Relaxed structures from a DFT study of H on Se's site in MoSe2 (P63/mmc)

They can include metastable forms and reference structures, such as a clean host or a free molecule. Learned potentials proposed many of the starting structures, and made any amorphous part.

A periodic cell (HMo18Se35, charge +1), relaxed in r2SCAN+rVV10:
54
Lattice="9.916 0 0 4.958 8.5875 0 0 0 13.0926" pbc="T T T"
Se 1.659 0.95 1.613
Se 4.961 0.951 1.618
Se 8.262 0.95 1.615
Se 3.311 3.815 1.617
Se 6.611 3.815 1.618
Se 9.919 3.817 1.614
Se 4.96 6.676 1.618
Se 8.268 6.679 1.619
Se 11.57 6.678 1.619
Mo 3.303 1.901 3.273
Mo 6.607 1.902 3.274
Mo 9.914 1.9 3.264
Mo 4.956 4.764 3.277
Mo 8.261 4.763 3.273
Mo 11.565 4.763 3.273
Mo 6.608 7.627 3.274
Mo 9.914 7.626 3.278
Mo 13.219 7.627 3.275
Se 1.653 0.955 4.923
Se 4.961 0.954 4.931
Se 8.27 0.955 4.925
Se 3.307 3.814 4.928
Se 6.616 3.814 4.93
Se 9.919 3.81 4.924
Se 4.962 6.68 4.93
Se 8.264 6.675 4.93
Se 11.573 6.676 4.93
Se 3.245 1.9 8.133
Se 6.665 1.906 8.136
Se 8.293 4.717 8.121
Se 11.534 4.717 8.129
Se 9.916 7.631 8.092
Se 6.579 7.679 8.121
Se 13.252 7.674 8.131
Se 4.952 4.763 8.154
H 9.928 1.924 8.905
Mo 1.598 0.971 9.813
Mo 4.958 0.954 9.756
Mo 8.332 0.985 9.806
Mo 3.274 3.799 9.796
Mo 6.652 3.804 9.789
Mo 9.91 3.762 9.815
Mo 4.967 6.718 9.789
Mo 8.269 6.68 9.753
Mo 11.57 6.676 9.754
Se 3.286 1.88 11.444
Se 6.627 1.876 11.435
Se 4.962 4.77 11.427
Se 8.287 4.778 11.448
Se 11.541 4.767 11.447
Se 6.633 7.643 11.447
Se 9.919 7.631 11.412
Se 13.202 7.653 11.436
Se 9.914 1.902 11.528

A periodic cell (HMo18Se35, charge -1), relaxed in r2SCAN+rVV10:
54
Lattice="9.916 0 0 4.958 8.5875 0 0 0 13.0926" pbc="T T T"
Se 1.656 0.954 1.602
Se 4.958 0.955 1.606
Se 8.257 0.955 1.599
Se 3.304 3.821 1.606
Se 6.606 3.822 1.606
Se 9.914 3.824 1.602
Se 4.957 6.681 1.607
Se 8.265 6.683 1.608
Se 11.569 6.682 1.601
Mo 3.298 1.906 3.265
Mo 6.605 1.907 3.263
Mo 9.909 1.905 3.252
Mo 4.95 4.769 3.269
Mo 8.257 4.769 3.265
Mo 11.562 4.771 3.263
Mo 6.605 7.632 3.266
Mo 9.914 7.63 3.266
Mo 13.215 7.631 3.262
Se 1.647 0.959 4.919
Se 4.958 0.958 4.923
Se 8.267 0.959 4.917
Se 3.299 3.818 4.927
Se 6.61 3.818 4.923
Se 9.916 3.814 4.919
Se 4.955 6.684 4.927
Se 8.263 6.682 4.924
Se 11.572 6.681 4.925
Se 6.652 1.962 8.112
Se 8.236 4.718 8.105
Se 4.941 4.766 8.138
Se 9.937 7.628 8.117
Se 6.598 7.665 8.129
Se 3.243 1.873 8.154
Se 11.485 4.697 8.174
Se 13.268 7.736 8.175
H 10.133 1.669 8.911
Mo 4.978 0.955 9.774
Mo 8.323 1.134 9.796
Mo 9.786 3.737 9.83
Mo 3.3 3.797 9.78
Mo 6.607 3.83 9.804
Mo 4.999 6.68 9.787
Mo 8.277 6.671 9.771
Mo 11.582 6.683 9.778
Mo 1.637 0.914 9.875
Se 6.614 1.899 11.45
Se 11.526 4.747 11.411
Se 4.926 4.773 11.45
Se 9.938 7.626 11.421
Se 13.23 7.692 11.398
Se 3.325 1.898 11.451
Se 9.933 1.905 11.546
Se 8.263 4.787 11.465
Se 6.632 7.59 11.468

A periodic cell (HMo18Se35, charge -1, atomic moments summing to 1.8 μB), relaxed in r2SCAN+rVV10:
54
Lattice="9.916 0 0 4.958 8.5875 0 0 0 13.0926" pbc="T T T"
Se 1.66 0.952 1.601
Se 4.961 0.954 1.605
Se 8.262 0.952 1.6
Se 3.309 3.818 1.606
Se 6.612 3.818 1.607
Se 9.919 3.822 1.601
Se 4.961 6.677 1.607
Se 8.268 6.681 1.606
Se 11.571 6.681 1.604
Mo 3.303 1.904 3.264
Mo 6.609 1.904 3.264
Mo 9.914 1.903 3.252
Mo 4.956 4.765 3.269
Mo 8.261 4.767 3.265
Mo 11.567 4.768 3.264
Mo 6.609 7.63 3.265
Mo 9.915 7.628 3.267
Mo 13.219 7.63 3.264
Se 1.651 0.958 4.918
Se 4.961 0.956 4.924
Se 8.271 0.957 4.919
Se 3.304 3.815 4.926
Se 6.616 3.814 4.926
Se 9.92 3.812 4.919
Se 4.96 6.681 4.925
Se 8.265 6.679 4.924
Se 11.574 6.679 4.925
Se 3.24 1.901 8.139
Se 6.674 1.903 8.138
Se 8.293 4.721 8.136
Se 11.532 4.72 8.139
Se 4.958 4.767 8.139
Se 9.916 7.633 8.119
Se 6.58 7.678 8.132
Se 13.252 7.682 8.135
H 9.912 1.791 8.943
Mo 1.61 0.968 9.836
Mo 4.962 0.961 9.772
Mo 8.316 0.976 9.837
Mo 3.3 3.814 9.782
Mo 6.626 3.813 9.785
Mo 9.914 3.786 9.843
Mo 4.964 6.691 9.786
Mo 8.263 6.682 9.773
Mo 11.579 6.681 9.771
Se 3.304 1.902 11.442
Se 6.608 1.898 11.445
Se 4.958 4.766 11.433
Se 8.261 4.782 11.449
Se 11.569 4.776 11.447
Se 6.617 7.627 11.447
Se 9.918 7.634 11.418
Se 13.215 7.629 11.446
Se 9.917 1.911 11.535

A periodic cell (HMo18Se35, charge -3), relaxed in r2SCAN+rVV10:
54
Lattice="9.916 0 0 4.958 8.5875 0 0 0 13.0926" pbc="T T T"
Se 1.664 0.954 1.588
Se 4.961 0.95 1.608
Se 8.25 0.961 1.581
Se 3.294 3.829 1.597
Se 6.619 3.824 1.597
Se 9.923 3.826 1.615
Se 4.964 6.673 1.614
Se 8.258 6.691 1.595
Se 11.582 6.694 1.579
Mo 3.291 1.92 3.26
Mo 6.617 1.921 3.261
Mo 9.909 1.879 3.251
Mo 4.956 4.745 3.27
Mo 8.252 4.79 3.266
Mo 11.576 4.816 3.264
Mo 9.926 7.612 3.268
Mo 6.615 7.655 3.264
Mo 13.21 7.657 3.259
Se 1.66 0.965 4.927
Se 4.963 0.957 4.919
Se 8.257 0.968 4.933
Se 3.288 3.825 4.934
Se 6.628 3.818 4.934
Se 9.926 3.815 4.914
Se 4.962 6.68 4.918
Se 8.257 6.692 4.935
Se 11.59 6.701 4.949
Se 8.296 4.732 8.14
Se 11.514 4.721 8.15
Se 4.958 4.783 8.144
Se 9.917 7.641 8.132
Se 6.573 7.654 8.113
Se 13.25 7.652 8.112
Se 3.232 1.906 8.154
Se 6.696 1.911 8.154
H 9.917 1.371 8.847
Mo 1.591 0.928 9.817
Mo 8.354 0.92 9.81
Mo 4.969 0.969 9.775
Mo 3.305 3.841 9.786
Mo 6.628 3.849 9.793
Mo 4.958 6.695 9.801
Mo 8.248 6.693 9.784
Mo 11.589 6.687 9.781
Mo 9.896 3.868 9.891
Se 3.299 1.909 11.429
Se 6.63 1.905 11.429
Se 9.919 7.652 11.424
Se 9.914 1.933 11.492
Se 4.956 4.772 11.451
Se 8.234 4.821 11.474
Se 11.584 4.798 11.468
Se 6.617 7.636 11.463
Se 13.214 7.633 11.466

A periodic cell (HMo18Se35, charge -2, atomic moments summing to 0.9 μB), relaxed in r2SCAN+rVV10:
54
Lattice="9.916 0 0 4.958 8.5875 0 0 0 13.0926" pbc="T T T"
Se 1.657 0.951 1.598
Se 4.961 0.952 1.604
Se 8.256 0.954 1.595
Se 3.305 3.82 1.602
Se 6.611 3.821 1.601
Se 9.92 3.824 1.602
Se 4.963 6.675 1.608
Se 8.265 6.68 1.603
Se 11.574 6.683 1.593
Mo 3.298 1.906 3.263
Mo 6.608 1.912 3.262
Mo 9.911 1.902 3.251
Mo 4.955 4.76 3.271
Mo 8.258 4.769 3.265
Mo 11.569 4.782 3.262
Mo 6.61 7.636 3.265
Mo 9.919 7.623 3.266
Mo 13.216 7.633 3.261
Se 1.649 0.961 4.922
Se 4.961 0.955 4.924
Se 8.264 0.959 4.921
Se 3.296 3.816 4.931
Se 6.617 3.816 4.93
Se 9.923 3.815 4.92
Se 4.961 6.681 4.927
Se 8.263 6.681 4.928
Se 11.577 6.684 4.933
Se 6.665 1.927 8.124
Se 8.271 4.716 8.123
Se 4.954 4.771 8.135
Se 9.928 7.63 8.123
Se 6.587 7.665 8.121
Se 13.258 7.706 8.148
Se 3.236 1.886 8.152
Se 11.515 4.713 8.152
H 9.987 1.706 8.945
Mo 4.971 0.958 9.774
Mo 8.313 1.041 9.819
Mo 3.305 3.814 9.778
Mo 6.611 3.824 9.792
Mo 9.87 3.786 9.846
Mo 4.985 6.686 9.786
Mo 8.264 6.678 9.772
Mo 11.586 6.682 9.775
Mo 1.618 0.922 9.853
Se 3.309 1.901 11.44
Se 6.604 1.908 11.449
Se 4.944 4.772 11.442
Se 11.562 4.767 11.437
Se 9.929 7.63 11.419
Se 13.225 7.657 11.428
Se 9.924 1.914 11.531
Se 8.252 4.789 11.455
Se 6.624 7.604 11.458

A periodic cell (HMo18Se35, atomic moments summing to 0.9 μB), relaxed in r2SCAN+rVV10:
54
Lattice="9.916 0 0 4.958 8.5875 0 0 0 13.0926" pbc="T T T"
Se 1.659 0.95 1.603
Se 4.96 0.952 1.607
Se 8.261 0.95 1.603
Se 3.308 3.817 1.608
Se 6.61 3.817 1.608
Se 9.918 3.819 1.603
Se 4.96 6.677 1.608
Se 8.267 6.679 1.609
Se 11.571 6.678 1.606
Mo 3.302 1.902 3.264
Mo 6.608 1.902 3.263
Mo 9.913 1.901 3.253
Mo 4.954 4.765 3.268
Mo 8.26 4.764 3.264
Mo 11.565 4.765 3.264
Mo 6.607 7.628 3.265
Mo 9.915 7.627 3.267
Mo 13.218 7.628 3.264
Se 1.65 0.956 4.917
Se 4.961 0.954 4.922
Se 8.27 0.955 4.917
Se 3.305 3.814 4.923
Se 6.614 3.813 4.922
Se 9.919 3.809 4.917
Se 4.959 6.68 4.924
Se 8.265 6.677 4.922
Se 11.573 6.677 4.923
Se 3.24 1.888 8.148
Se 6.664 1.923 8.134
Se 8.27 4.72 8.116
Se 4.952 4.765 8.148
Se 9.916 7.63 8.109
Se 6.586 7.673 8.131
Se 11.514 4.711 8.151
Se 13.259 7.694 8.151
H 9.966 1.891 8.935
Mo 4.965 0.955 9.769
Mo 8.334 1.036 9.805
Mo 3.291 3.803 9.786
Mo 6.638 3.815 9.797
Mo 9.857 3.756 9.828
Mo 4.977 6.699 9.791
Mo 8.268 6.671 9.769
Mo 11.573 6.682 9.765
Mo 1.621 0.939 9.857
Se 6.625 1.883 11.441
Se 4.951 4.769 11.438
Se 11.544 4.763 11.431
Se 9.924 7.629 11.419
Se 13.212 7.661 11.424
Se 3.311 1.896 11.452
Se 9.922 1.902 11.544
Se 8.276 4.777 11.463
Se 6.629 7.613 11.466

A periodic cell (HMo18Se35, atomic moments summing to 0.9 μB), relaxed in r2SCAN+rVV10:
54
Lattice="9.916 0 0 4.958 8.5875 0 0 0 13.0926" pbc="T T T"
Se 1.651 0.958 1.616
Se 4.951 0.961 1.619
Se 8.253 0.958 1.615
Se 3.299 3.823 1.621
Se 6.602 3.823 1.62
Se 9.909 3.828 1.615
Se 4.952 6.683 1.621
Se 8.258 6.688 1.622
Se 11.561 6.687 1.62
Mo 3.294 1.91 3.277
Mo 6.6 1.909 3.277
Mo 9.905 1.91 3.265
Mo 4.946 4.771 3.28
Mo 8.251 4.772 3.276
Mo 11.556 4.772 3.276
Mo 6.598 7.636 3.277
Mo 9.905 7.636 3.28
Mo 13.21 7.635 3.276
Se 1.642 0.964 4.929
Se 4.953 0.963 4.935
Se 8.262 0.962 4.929
Se 3.296 3.822 4.936
Se 6.607 3.821 4.936
Se 9.909 3.818 4.929
Se 4.951 6.686 4.935
Se 8.256 6.685 4.935
Se 11.564 6.685 4.935
Se 8.298 4.752 8.149
Se 6.58 7.668 8.125
Se 9.92 7.656 8.123
Se 13.269 7.678 8.137
Se 3.234 1.911 8.156
Se 6.692 1.925 8.164
Se 11.521 4.745 8.163
Se 4.958 4.784 8.158
H 9.959 1.61 8.866
Mo 1.571 0.948 9.829
Mo 4.965 0.978 9.778
Mo 8.378 0.976 9.813
Mo 3.29 3.829 9.796
Mo 6.646 3.844 9.803
Mo 4.973 6.719 9.81
Mo 8.262 6.712 9.785
Mo 11.585 6.71 9.782
Mo 9.894 3.856 9.887
Se 3.288 1.907 11.44
Se 6.641 1.901 11.434
Se 4.959 4.777 11.448
Se 9.924 7.664 11.432
Se 9.92 1.948 11.533
Se 8.259 4.826 11.487
Se 11.581 4.814 11.476
Se 6.623 7.657 11.474
Se 13.218 7.674 11.458

A periodic cell (HMo18Se35, charge -2, atomic moments summing to 0.9 μB), relaxed in r2SCAN+rVV10:
54
Lattice="9.916 0 0 4.958 8.5875 0 0 0 13.0926" pbc="T T T"
Se 1.646 0.938 1.64
Se 4.948 0.938 1.647
Se 8.243 0.944 1.637
Se 3.292 3.811 1.645
Se 6.603 3.811 1.643
Se 9.908 3.811 1.648
Se 8.251 6.667 1.645
Se 11.564 6.669 1.636
Se 4.95 6.662 1.653
Mo 3.285 1.898 3.304
Mo 6.597 1.903 3.305
Mo 9.899 1.887 3.295
Mo 4.946 4.743 3.314
Mo 8.246 4.758 3.31
Mo 11.558 4.771 3.307
Mo 6.599 7.623 3.309
Mo 9.908 7.607 3.309
Mo 13.202 7.624 3.305
Se 1.641 0.949 4.964
Se 4.948 0.942 4.965
Se 8.25 0.948 4.965
Se 3.285 3.804 4.974
Se 6.607 3.804 4.976
Se 9.912 3.8 4.965
Se 4.948 6.668 4.969
Se 8.25 6.67 4.972
Se 11.566 6.673 4.977
Se 3.264 1.93 8.183
Se 6.666 1.95 8.17
Se 8.293 4.744 8.171
Se 11.553 4.745 8.176
Se 4.971 4.814 8.178
Se 6.606 7.723 8.175
Se 9.936 7.664 8.167
Se 13.262 7.747 8.179
H 9.899 1.872 9.003
Mo 4.982 0.996 9.82
Mo 3.328 3.844 9.822
Mo 6.623 3.844 9.832
Mo 4.986 6.739 9.822
Mo 8.281 6.705 9.816
Mo 11.6 6.714 9.812
Mo 1.658 0.999 9.898
Mo 8.302 1.061 9.879
Mo 9.918 3.791 9.857
Se 3.335 1.948 11.5
Se 6.61 1.947 11.504
Se 4.965 4.819 11.476
Se 8.276 4.803 11.485
Se 11.571 4.798 11.47
Se 6.639 7.652 11.488
Se 9.94 7.657 11.46
Se 13.232 7.683 11.474
Se 9.939 1.942 11.571

A periodic cell (HMo18Se35, charge -2, atomic moments summing to 0.9 μB), relaxed in r2SCAN+rVV10:
54
Lattice="9.916 0 0 4.958 8.5875 0 0 0 13.0926" pbc="T T T"
Se 1.657 0.953 1.603
Se 4.963 0.953 1.61
Se 8.259 0.952 1.605
Se 3.306 3.817 1.61
Se 6.611 3.821 1.606
Se 9.923 3.822 1.608
Se 4.965 6.677 1.611
Se 8.266 6.68 1.609
Se 11.572 6.684 1.6
Mo 3.299 1.902 3.27
Mo 6.611 1.915 3.269
Mo 9.915 1.903 3.258
Mo 4.959 4.765 3.274
Mo 8.262 4.767 3.27
Mo 11.571 4.785 3.269
Mo 6.612 7.64 3.27
Mo 9.919 7.627 3.272
Mo 13.219 7.628 3.269
Se 1.647 0.962 4.932
Se 4.964 0.956 4.929
Se 8.269 0.957 4.928
Se 3.3 3.815 4.934
Se 6.616 3.818 4.934
Se 9.925 3.812 4.928
Se 4.966 6.681 4.933
Se 8.264 6.679 4.933
Se 11.574 6.684 4.938
Se 6.672 1.925 8.132
Se 8.283 4.714 8.139
Se 4.952 4.769 8.138
Se 9.93 7.633 8.133
Se 6.587 7.654 8.123
Se 3.232 1.889 8.156
Se 11.52 4.717 8.155
Se 13.262 7.699 8.151
H 10.002 1.557 8.914
Mo 1.605 0.914 9.848
Mo 4.969 0.96 9.782
Mo 8.321 1.028 9.829
Mo 3.301 3.816 9.786
Mo 6.606 3.826 9.795
Mo 4.988 6.678 9.794
Mo 8.263 6.682 9.782
Mo 11.587 6.682 9.784
Mo 9.888 3.805 9.871
Se 3.305 1.899 11.446
Se 9.931 7.635 11.428
Se 13.233 7.653 11.441
Se 6.607 1.911 11.453
Se 9.927 1.919 11.536
Se 4.946 4.768 11.452
Se 8.248 4.793 11.466
Se 11.575 4.779 11.46
Se 6.622 7.607 11.466

A periodic cell (HMo38Se75, charge +1), relaxed in r2SCAN+rVV10:
114
Lattice="-11.5687 -8.5875 0 -13.2214 5.725 0 -6.6107 0 -13.0926" pbc="T T T"
Se -16.525 -7.634 -11.49
Se -24.791 -4.77 -11.478
Se -21.485 -4.77 -11.483
Se -18.179 -4.768 -11.49
Se -14.874 -4.771 -11.484
Se -26.443 -1.908 -11.482
Se -23.138 -1.908 -11.482
Se -19.832 -1.908 -11.484
Se -16.526 -1.908 -11.482
Se -13.222 -1.909 -11.48
Se -9.917 -1.909 -11.482
Se -24.791 0.954 -11.482
Se -21.486 0.954 -11.484
Se -18.18 0.955 -11.482
Se -14.875 0.954 -11.477
Se -11.569 0.953 -11.478
Se -8.266 0.953 -11.489
Se -19.833 3.816 -11.485
Se -16.528 3.817 -11.481
Mo -18.179 -6.678 -9.835
Mo -14.876 -6.679 -9.825
Mo -26.444 -3.815 -9.82
Mo -23.137 -3.816 -9.821
Mo -19.83 -3.817 -9.826
Mo -16.527 -3.818 -9.825
Mo -13.222 -3.817 -9.822
Mo -24.791 -0.953 -9.821
Mo -21.484 -0.954 -9.823
Mo -18.179 -0.954 -9.823
Mo -14.874 -0.954 -9.819
Mo -11.568 -0.954 -9.82
Mo -8.263 -0.952 -9.825
Mo -23.137 1.909 -9.822
Mo -19.833 1.91 -9.824
Mo -16.528 1.909 -9.82
Mo -13.22 1.909 -9.819
Mo -9.914 1.909 -9.824
Mo -18.181 4.774 -9.825
Se -16.533 -7.629 -8.168
Se -21.482 -4.771 -8.166
Se -18.18 -4.778 -8.168
Se -14.876 -4.772 -8.165
Se -11.569 -4.77 -8.163
Se -26.446 -1.906 -8.163
Se -23.137 -1.908 -8.163
Se -19.832 -1.911 -8.165
Se -16.528 -1.911 -8.163
Se -13.221 -1.909 -8.162
Se -9.913 -1.907 -8.163
Se -21.485 0.954 -8.164
Se -18.181 0.954 -8.164
Se -14.875 0.954 -8.161
Se -11.566 0.955 -8.162
Se -8.257 0.957 -8.167
Se -19.833 3.819 -8.167
Se -16.53 3.819 -8.163
Se -13.222 3.818 -8.162
Se -11.576 -6.682 -4.967
Se -23.109 -3.834 -4.956
Se -13.249 -3.833 -4.956
Se -9.916 -3.809 -4.967
Se -21.478 -0.959 -4.967
Se -18.183 -0.952 -4.971
Se -14.884 -0.963 -4.972
Se -11.568 -0.957 -4.972
Se -19.833 1.943 -4.956
Se -16.532 1.924 -4.972
Se -13.209 1.905 -4.973
Se -14.873 4.774 -4.971
Se -14.95 -6.684 -4.941
Se -19.789 -3.882 -4.943
Se -16.571 -3.878 -4.945
Se -8.234 -0.887 -4.943
Se -4.994 -0.882 -4.944
Se -9.841 1.9 -4.946
H -6.622 1.9 -4.213
Mo -13.239 -7.632 -3.312
Mo -18.178 -4.851 -3.255
Mo -21.445 -4.797 -3.285
Mo -14.915 -4.792 -3.285
Mo -11.576 -4.774 -3.309
Mo -8.263 -4.766 -3.31
Mo -23.133 -1.914 -3.31
Mo -19.825 -1.928 -3.312
Mo -16.54 -1.925 -3.313
Mo -13.231 -1.912 -3.311
Mo -9.908 -1.894 -3.31
Mo -6.613 -1.861 -3.284
Mo -18.179 0.963 -3.311
Mo -14.876 0.954 -3.316
Mo -11.551 0.951 -3.314
Mo -5.023 0.997 -3.25
Mo -16.538 3.838 -3.313
Mo -13.215 3.81 -3.311
Mo -8.204 0.99 -3.247
Se -9.917 -3.811 -1.651
Se -21.479 -0.957 -1.652
Se -18.182 -0.953 -1.653
Se -14.885 -0.955 -1.654
Se -11.571 -0.955 -1.651
Se -16.525 1.92 -1.654
Se -13.216 1.902 -1.653
Se -14.873 4.773 -1.652
Se -14.889 -6.697 -1.622
Se -11.572 -6.684 -1.65
Se -23.128 -3.823 -1.649
Se -19.805 -3.824 -1.625
Se -16.554 -3.82 -1.623
Se -13.232 -3.82 -1.648
Se -6.61 -3.805 -1.649
Se -8.273 -0.93 -1.622
Se -4.949 -0.926 -1.625
Se -9.902 1.887 -1.622
Se -6.613 1.907 -1.528

A periodic cell (HMo38Se75, charge -1, atomic moments summing to 1.8 μB), relaxed in r2SCAN+rVV10:
114
Lattice="-11.5687 -8.5875 0 -13.2214 5.725 0 -6.6107 0 -13.0926" pbc="T T T"
Se -16.525 -7.635 -11.488
Se -24.79 -4.77 -11.481
Se -21.485 -4.771 -11.483
Se -18.18 -4.769 -11.487
Se -14.875 -4.771 -11.484
Se -26.443 -1.908 -11.483
Se -23.138 -1.909 -11.483
Se -19.832 -1.909 -11.484
Se -16.527 -1.909 -11.483
Se -13.222 -1.909 -11.483
Se -9.916 -1.908 -11.484
Se -24.791 0.954 -11.483
Se -21.485 0.954 -11.484
Se -18.18 0.954 -11.484
Se -14.875 0.953 -11.481
Se -11.568 0.953 -11.482
Se -8.265 0.952 -11.488
Se -19.832 3.817 -11.484
Se -16.527 3.817 -11.482
Mo -18.179 -6.679 -9.832
Mo -14.876 -6.679 -9.822
Mo -26.443 -3.816 -9.821
Mo -23.136 -3.817 -9.821
Mo -19.831 -3.818 -9.822
Mo -16.528 -3.818 -9.822
Mo -13.222 -3.817 -9.822
Mo -24.79 -0.954 -9.822
Mo -21.484 -0.954 -9.823
Mo -18.179 -0.954 -9.822
Mo -14.875 -0.955 -9.821
Mo -11.568 -0.954 -9.822
Mo -8.262 -0.952 -9.823
Mo -23.137 1.909 -9.823
Mo -19.832 1.91 -9.823
Mo -16.527 1.909 -9.822
Mo -13.22 1.909 -9.822
Mo -9.913 1.908 -9.822
Mo -18.18 4.773 -9.822
Se -16.533 -7.63 -8.162
Se -21.483 -4.772 -8.16
Se -18.18 -4.779 -8.162
Se -14.875 -4.772 -8.16
Se -11.569 -4.771 -8.162
Se -26.445 -1.907 -8.161
Se -23.137 -1.908 -8.162
Se -19.832 -1.911 -8.162
Se -16.528 -1.911 -8.161
Se -13.221 -1.909 -8.161
Se -9.914 -1.907 -8.161
Se -21.485 0.954 -8.162
Se -18.18 0.954 -8.162
Se -14.874 0.954 -8.162
Se -11.567 0.954 -8.161
Se -8.258 0.957 -8.162
Se -19.832 3.818 -8.161
Se -16.528 3.818 -8.161
Se -13.221 3.817 -8.161
Se -11.586 -6.678 -4.965
Se -23.126 -3.826 -4.959
Se -13.235 -3.822 -4.96
Se -9.908 -3.804 -4.965
Se -21.479 -0.969 -4.964
Se -18.182 -0.967 -4.963
Se -14.881 -0.966 -4.967
Se -11.555 -0.947 -4.964
Se -19.831 1.922 -4.959
Se -16.535 1.922 -4.966
Se -13.206 1.909 -4.967
Se -14.886 4.78 -4.964
Se -14.961 -6.679 -4.943
Se -19.789 -3.888 -4.942
Se -16.571 -3.885 -4.942
Se -8.223 -0.884 -4.942
Se -5 -0.885 -4.943
Se -9.83 1.907 -4.943
H -6.618 1.809 -4.132
Mo -13.247 -7.626 -3.306
Mo -21.476 -4.777 -3.292
Mo -14.885 -4.774 -3.293
Mo -11.567 -4.766 -3.311
Mo -8.261 -4.778 -3.311
Mo -23.146 -1.909 -3.311
Mo -19.829 -1.933 -3.304
Mo -16.533 -1.928 -3.305
Mo -13.218 -1.906 -3.31
Mo -9.899 -1.893 -3.304
Mo -6.611 -1.902 -3.29
Mo -18.18 0.949 -3.31
Mo -14.874 0.954 -3.316
Mo -11.545 0.96 -3.306
Mo -16.544 3.833 -3.306
Mo -13.226 3.819 -3.311
Mo -18.179 -4.818 -3.218
Mo -8.213 0.978 -3.224
Mo -5.011 0.98 -3.225
Se -11.577 -6.677 -1.655
Se -9.911 -3.812 -1.655
Se -21.486 -0.961 -1.655
Se -18.181 -0.961 -1.652
Se -14.876 -0.954 -1.657
Se -11.563 -0.949 -1.653
Se -16.527 1.912 -1.658
Se -13.218 1.908 -1.658
Se -14.881 4.776 -1.653
Se -14.878 -6.675 -1.619
Se -23.142 -3.817 -1.648
Se -19.837 -3.815 -1.614
Se -16.522 -3.813 -1.615
Se -13.219 -3.813 -1.649
Se -6.61 -3.822 -1.647
Se -8.26 -0.957 -1.615
Se -4.961 -0.957 -1.618
Se -9.915 1.91 -1.617
Se -6.611 1.912 -1.511

A periodic cell (HMo38Se75, atomic moments summing to 0.9 μB), relaxed in r2SCAN+rVV10:
114
Lattice="-11.5687 -8.5875 0 -13.2214 5.725 0 -6.6107 0 -13.0926" pbc="T T T"
Se -16.525 -7.635 -11.488
Se -24.791 -4.77 -11.48
Se -21.486 -4.771 -11.485
Se -18.179 -4.769 -11.489
Se -14.875 -4.772 -11.483
Se -26.444 -1.908 -11.482
Se -23.138 -1.908 -11.484
Se -19.832 -1.908 -11.485
Se -16.526 -1.909 -11.483
Se -13.223 -1.91 -11.481
Se -9.916 -1.909 -11.483
Se -24.791 0.954 -11.482
Se -21.485 0.954 -11.484
Se -18.18 0.954 -11.483
Se -14.875 0.953 -11.478
Se -11.569 0.953 -11.481
Se -8.265 0.952 -11.489
Se -19.832 3.816 -11.485
Se -16.528 3.817 -11.48
Mo -18.18 -6.679 -9.834
Mo -14.876 -6.68 -9.823
Mo -26.443 -3.816 -9.82
Mo -23.136 -3.816 -9.823
Mo -19.831 -3.818 -9.826
Mo -16.528 -3.818 -9.823
Mo -13.223 -3.818 -9.821
Mo -24.791 -0.954 -9.822
Mo -21.484 -0.954 -9.824
Mo -18.179 -0.954 -9.823
Mo -14.875 -0.955 -9.82
Mo -11.568 -0.955 -9.821
Mo -8.263 -0.953 -9.825
Mo -23.137 1.909 -9.822
Mo -19.832 1.91 -9.823
Mo -16.527 1.909 -9.82
Mo -13.22 1.909 -9.821
Mo -9.914 1.909 -9.825
Mo -18.181 4.773 -9.823
Se -16.534 -7.63 -8.164
Se -21.483 -4.772 -8.166
Se -18.181 -4.778 -8.166
Se -14.877 -4.773 -8.161
Se -11.569 -4.771 -8.162
Se -26.445 -1.907 -8.162
Se -23.137 -1.909 -8.163
Se -19.832 -1.911 -8.165
Se -16.529 -1.912 -8.162
Se -13.221 -1.91 -8.161
Se -9.914 -1.907 -8.163
Se -21.485 0.954 -8.164
Se -18.181 0.954 -8.163
Se -14.874 0.954 -8.162
Se -11.566 0.954 -8.163
Se -8.258 0.957 -8.166
Se -19.833 3.818 -8.164
Se -16.529 3.818 -8.162
Se -13.221 3.817 -8.162
Se -11.578 -6.679 -4.96
Se -19.805 -3.879 -4.956
Se -23.114 -3.827 -4.951
Se -13.238 -3.827 -4.959
Se -9.906 -3.803 -4.966
Se -21.475 -0.961 -4.963
Se -18.179 -0.955 -4.966
Se -14.879 -0.965 -4.97
Se -11.556 -0.949 -4.971
Se -19.829 1.936 -4.956
Se -16.526 1.926 -4.964
Se -13.202 1.91 -4.966
Se -14.875 4.778 -4.96
Se -14.956 -6.692 -4.928
Se -16.586 -3.888 -4.928
Se -8.22 -0.871 -4.935
Se -4.989 -0.89 -4.944
Se -9.834 1.921 -4.95
H -6.6 1.902 -4.163
Mo -13.237 -7.629 -3.297
Mo -21.454 -4.781 -3.281
Mo -14.892 -4.781 -3.289
Mo -11.567 -4.766 -3.307
Mo -8.256 -4.768 -3.309
Mo -23.134 -1.907 -3.305
Mo -19.823 -1.93 -3.306
Mo -16.538 -1.923 -3.307
Mo -13.22 -1.908 -3.312
Mo -9.902 -1.888 -3.31
Mo -6.603 -1.879 -3.284
Mo -18.176 0.96 -3.307
Mo -14.869 0.95 -3.314
Mo -11.539 0.959 -3.313
Mo -8.183 1.031 -3.256
Mo -16.536 3.836 -3.299
Mo -13.216 3.816 -3.305
Mo -18.232 -4.842 -3.237
Mo -5.003 0.955 -3.211
Se -9.908 -3.805 -1.652
Se -21.477 -0.953 -1.651
Se -18.176 -0.953 -1.651
Se -14.876 -0.958 -1.654
Se -11.561 -0.949 -1.653
Se -16.517 1.912 -1.653
Se -13.209 1.903 -1.654
Se -14.869 -6.677 -1.611
Se -11.567 -6.675 -1.647
Se -23.132 -3.816 -1.643
Se -19.816 -3.81 -1.608
Se -16.543 -3.823 -1.631
Se -13.222 -3.814 -1.647
Se -6.607 -3.811 -1.645
Se -4.947 -0.96 -1.601
Se -8.261 -0.92 -1.635
Se -9.892 1.894 -1.625
Se -14.869 4.773 -1.644
Se -6.597 1.912 -1.511
